Relaxed structures: TiSnSe4

In TiSnSe4, every Ti atom was replaced by V, Zr or Hf. Each began in the structure of TiSnSe4, and the atoms and the lattice relaxed within its symmetry.

ZrSnSe4 (P2/m), held on the lattice of TiSnSe4, relaxed in PBE+D3(BJ) (VASP):
{"group": "P2/m", "cell": {"a": 5.825, "b": 3.642, "c": 6.607, "beta": 90.31}, "sites": [["Se", "2m", 0.2753, 0, 0.6734], ["Se", "2n", 0.2793, 0.5, 0.1617], ["Sn", "1f", 0, 0.5, 0.5], ["Zr", "1a", 0, 0, 0]]}
